Relaxed structures: Mg3Zn3W2N8

Biaxial strain was applied to Mg3Zn3W2N8 in the (001) plane. Positive strain is tensile. Indices refer to the conventional cell of the ordered crystal (Pm). The atoms and the rest of the lattice relaxed, so that the only stress is the imposed one.

Mg3Zn3W2N8 (Pm), -1.5% biaxial strain in the (001) plane, relaxed in PBEsol (VASP):
{"group": "Pm", "cell": {"a": 5.188, "b": 6.523, "c": 5.804, "beta": 90.01}, "sites": [["Mg", "1b", 0.7802, 0.5, 0.3363], ["Mg", "2c", 0.7797, 0.2449, 0.8344], ["N", "1a", 0.4116, 0, 0.3299], ["N", "1a", 0.8862, 0, 0.6354], ["N", "1b", 0.3772, 0.5, 0.3598], ["N", "1b", 0.9149, 0.5, 0.6707], ["N", "2c", 0.3775, 0.2623, 0.8284], ["N", "2c", 0.8855, 0.2336, 0.174], ["W", "1a", 0.7715, 0, 0.3303], ["W", "1b", 0.2712, 0.5, 0.6698], ["Zn", "1a", 0.2747, 0, 0.6622], ["Zn", "2c", 0.2743, 0.2521, 0.166]]}

Mg3Zn3W2N8 (Pm), +1.5% biaxial strain in the (001) plane, relaxed in PBEsol (VASP):
{"group": "Pm", "cell": {"a": 5.346, "b": 6.722, "c": 5.65, "beta": 90.02}, "sites": [["Mg", "1b", 0.7771, 0.5, 0.3313], ["Mg", "2c", 0.7752, 0.247, 0.8301], ["N", "1a", 0.4194, 0, 0.3273], ["N", "1a", 0.8886, 0, 0.6413], ["N", "1b", 0.3787, 0.5, 0.3545], ["N", "1b", 0.921, 0.5, 0.6734], ["N", "2c", 0.3789, 0.2652, 0.824], ["N", "2c", 0.888, 0.2307, 0.1786], ["W", "1a", 0.7714, 0, 0.3298], ["W", "1b", 0.2688, 0.5, 0.6706], ["Zn", "1a", 0.2718, 0, 0.6662], ["Zn", "2c", 0.2703, 0.2491, 0.1702]]}

Mg3Zn3W2N8 (Pm), +3% biaxial strain in the (001) plane, relaxed in PBEsol (VASP):
{"group": "Pm", "cell": {"a": 5.425, "b": 6.821, "c": 5.578, "beta": 90.01}, "sites": [["Mg", "1b", 0.7762, 0.5, 0.3292], ["Mg", "2c", 0.7735, 0.248, 0.8279], ["N", "1a", 0.423, 0, 0.326], ["N", "1a", 0.8892, 0, 0.6441], ["N", "1b", 0.3791, 0.5, 0.3522], ["N", "1b", 0.9238, 0.5, 0.6749], ["N", "2c", 0.3794, 0.2667, 0.822], ["N", "2c", 0.8888, 0.2292, 0.1809], ["W", "1a", 0.7713, 0, 0.3295], ["W", "1b", 0.2678, 0.5, 0.6711], ["Zn", "1a", 0.2704, 0, 0.6674], ["Zn", "2c", 0.2687, 0.2478, 0.172]]}

Mg3Zn3W2N8 (Pm), +3% biaxial strain in the (001) plane, other dimensions held, relaxed in PBEsol (VASP):
{"group": "Pm", "cell": {"a": 5.425, "b": 6.821, "c": 5.725, "beta": 90.02}, "sites": [["Mg", "1b", 0.7775, 0.5, 0.3332], ["Mg", "2c", 0.7757, 0.2469, 0.8297], ["N", "1a", 0.4229, 0, 0.3266], ["N", "1a", 0.8876, 0, 0.6384], ["N", "1b", 0.3772, 0.5, 0.3578], ["N", "1b", 0.9239, 0.5, 0.6743], ["N", "2c", 0.3777, 0.2673, 0.8232], ["N", "2c", 0.8873, 0.2286, 0.1797], ["W", "1a", 0.7717, 0, 0.3295], ["W", "1b", 0.2682, 0.5, 0.6711], ["Zn", "1a", 0.2709, 0, 0.6634], ["Zn", "2c", 0.2701, 0.2489, 0.1703]]}
